Relaxed structures: Pt3Pd2Cu

In Pt3Pd2Cu at 3 GPa, every Pt atom was replaced by Ni or Ir. Each began in the structure of Pt3Pd2Cu, and the atoms and the lattice relaxed at 3 GPa within its symmetry.

Pt3Pd2Cu (P-3m1), at 3 GPa, relaxed in mBEEF (VASP):
{"group": "P-3m1", "cell": {"a": 2.692, "c": 13.334}, "sites": [["Cu", "1b", 0, 0, 0.5], ["Pd", "2d", "1/3", "2/3", 0.1709], ["Pt", "1a", 0, 0, 0], ["Pt", "2d", "1/3", "2/3", 0.6564]]}

Pt3Pd2Cu (P-3m1), at 3 GPa, relaxed in vdW-DF-C09 (SIESTA):
{"group": "P-3m1", "cell": {"a": 2.723, "c": 13.294}, "sites": [["Cu", "1b", 0, 0, 0.5], ["Pd", "2d", "1/3", "2/3", 0.1706], ["Pt", "1a", 0, 0, 0], ["Pt", "2d", "1/3", "2/3", 0.6573]]}

Ni3Pd2Cu (P-3m1), at 3 GPa, spin-polarized, relaxed in r2SCAN (VASP):
{"group": "P-3m1", "cell": {"a": 2.623, "c": 12.417}, "sites": [["Cu", "1b", 0, 0, 0.5], ["Ni", "1a", 0, 0, 0], ["Ni", "2d", "1/3", "2/3", 0.6583], ["Pd", "2d", "1/3", "2/3", 0.171]]}

Ni3Pd2Cu (P-3m1), at 3 GPa, spin-polarized, relaxed in PBEsol (VASP):
{"group": "P-3m1", "cell": {"a": 2.592, "c": 12.332}, "sites": [["Cu", "1b", 0, 0, 0.5], ["Ni", "1a", 0, 0, 0], ["Ni", "2d", "1/3", "2/3", 0.6583], ["Pd", "2d", "1/3", "2/3", 0.1708]]}

Ni3Pd2Cu (P-3m1), at 3 GPa, spin-polarized, relaxed in mBEEF (VASP):
{"group": "P-3m1", "cell": {"a": 2.613, "c": 12.471}, "sites": [["Cu", "1b", 0, 0, 0.5], ["Ni", "1a", 0, 0, 0], ["Ni", "2d", "1/3", "2/3", 0.6593], ["Pd", "2d", "1/3", "2/3", 0.1706]]}

Ni3Pd2Cu (P-3m1), at 3 GPa, spin-polarized, relaxed in vdW-DF-C09 (SIESTA):
{"group": "P-3m1", "cell": {"a": 2.594, "c": 12.356}, "sites": [["Cu", "1b", 0, 0, 0.5], ["Ni", "1a", 0, 0, 0], ["Ni", "2d", "1/3", "2/3", 0.6581], ["Pd", "2d", "1/3", "2/3", 0.1709]]}

Ir3Pd2Cu (P-3m1), at 3 GPa, relaxed in r2SCAN (VASP):
{"group": "P-3m1", "cell": {"a": 2.714, "c": 13.098}, "sites": [["Cu", "1b", 0, 0, 0.5], ["Ir", "1a", 0, 0, 0], ["Ir", "2d", "1/3", "2/3", 0.6585], ["Pd", "2d", "1/3", "2/3", 0.1702]]}

Ir3Pd2Cu (P-3m1), at 3 GPa, relaxed in PBEsol (VASP):
{"group": "P-3m1", "cell": {"a": 2.698, "c": 13.011}, "sites": [["Cu", "1b", 0, 0, 0.5], ["Ir", "1a", 0, 0, 0], ["Ir", "2d", "1/3", "2/3", 0.6593], ["Pd", "2d", "1/3", "2/3", 0.1699]]}

Ir3Pd2Cu (P-3m1), at 3 GPa, relaxed in mBEEF (VASP):
{"group": "P-3m1", "cell": {"a": 2.679, "c": 12.93}, "sites": [["Cu", "1b", 0, 0, 0.5], ["Ir", "1a", 0, 0, 0], ["Ir", "2d", "1/3", "2/3", 0.6596], ["Pd", "2d", "1/3", "2/3", 0.1697]]}

Ir3Pd2Cu (P-3m1), at 3 GPa, relaxed in vdW-DF-C09 (SIESTA):
{"group": "P-3m1", "cell": {"a": 2.699, "c": 13.041}, "sites": [["Cu", "1b", 0, 0, 0.5], ["Ir", "1a", 0, 0, 0], ["Ir", "2d", "1/3", "2/3", 0.6596], ["Pd", "2d", "1/3", "2/3", 0.1697]]}
